Crystal record: PdPtZn2 (P4/mmm)

PdPtZn2 was modelled from PdNiZn2 (P4/mmm; itself made from NiZn by substitution) by replacing Ni by Pt.

PBE: plane-wave DFT (VASP), gave the structure
SevenNet-0: machine-learned potential, relaxed for itself

Computing times, on virtual CPUs of a shared server
Method | k-points | One run
PBE (VASP) | 12×12×7 | not given
r2SCAN (Quantum ESPRESSO) | 12×12×7 | 4.7 min on 6 CPUs
SevenNet-0 | n/a | under 1 s on 1 CPU
One run is the wall time to compute the 4-atom cell from scratch, at fixed geometry with those k-points, plus any analysis of its bands, orbitals and charges, which differs between methods.

A machine-learned potential finds that this structure, once disturbed, distorts and gains at least 23 meV per atom. The density of states is a broadened average over interpolated bands, and can be 20% or more from the value at the Fermi level itself. The Fermi velocity is from interpolated bands, which at times puts it 10 to 20% too low.

Property | Method and value
Formation energy (eV/atom) | PBE gives −0.531, SevenNet-0 gives −0.555
Volume per atom (Å³) | PBE gives 14.55, SevenNet-0 gives 14.62
Density of states at E_F (states/eV per atom) | PBE gives 0.32
Highest phonon at Γ (cm⁻¹) | PBE gives 189, SevenNet-0 gives 178
Mean Fermi velocity (10⁵ m/s) | PBE gives 7.8

It has no band gap in PBE, and the states at the Fermi level are mainly Pt d and Pd d.

At 0 K, PBE finds no imaginary vibration at the zone centre, though SevenNet-0 finds almost no stiffness against one strain.

data_PdPtZn2
_symmetry_space_group_name_H-M 'P4/mmm'
_symmetry_Int_Tables_number 123
_cell_length_a 3.146
_cell_length_b 3.146
_cell_length_c 5.878
_cell_angle_alpha 90
_cell_angle_beta 90
_cell_angle_gamma 90
loop_
_atom_site_label
_atom_site_fract_x
_atom_site_fract_y
_atom_site_fract_z
Pt1 0 0 0
Zn1 0.5 0.5 0.2503
Pd1 0 0 0.5